Pb2NbSnSe6 (P4/mmm)

This crystal was derived from Pb2TiSnO6 (P4/mmm; itself made from BaTiO3 by substitution) by replacing Ti by Nb, then replacing O by Se.

VASP relaxed the cell in PBE, with PBE PAW potentials (Se, Nb_sv, Sn_d, Pb_d), a 520 eV cutoff, Gaussian smearing of 0.1 eV. A copy was also relaxed with the machine-learned potential MACE-MPA-0.

Computing times, on virtual CPUs of a shared server
Method | k-points | One run
PBE (VASP) | 7×7×3 | 4.9 min on 1 CPU
MS2 (VASP) | 7×7×3 | 5.1 min on 2 CPUs
MACE-MPA-0 | n/a | under 1 s on 1 CPU
One run is the wall time to compute the 10-atom cell from scratch, at fixed geometry with those k-points, plus any analysis of its bands, orbitals and charges, which differs between methods.

A machine-learned potential finds that this structure, once disturbed, distorts and gains at least 252 meV per atom. The density of states is a broadened average over interpolated bands, and can be 20% or more from the value at the Fermi level itself.

The crystal is tetragonal (P4/mmm). Its primitive cell in fractional coordinates:
a, b, c = 5.142, 5.142, 10.907 Å; α, β, γ = 90°, 90°, 90°
Se 0 0 0.2408
Se 0.5 0 0
Se 0 0.5 0
Se 0 0 0.7592
Se 0.5 0 0.5
Se 0 0.5 0.5
Nb 0 0 0
Sn 0 0 0.5
Pb 0.5 0.5 0.3072
Pb 0.5 0.5 0.6928

At 0 K, MACE-MPA-0 finds it unstable, with imaginary vibration at the zone centre (down to 110i cm⁻¹).

Formation energy (eV/atom): PBE gives −0.217, MACE-MPA-0 gives −0.221
Volume per atom (Å³): PBE gives 28.84, MACE-MPA-0 gives 28.49
Density of states at E_F (states/eV per atom): PBE gives 0.30

It has no band gap in PBE, and the states at the Fermi level are mainly Se p and Nb d.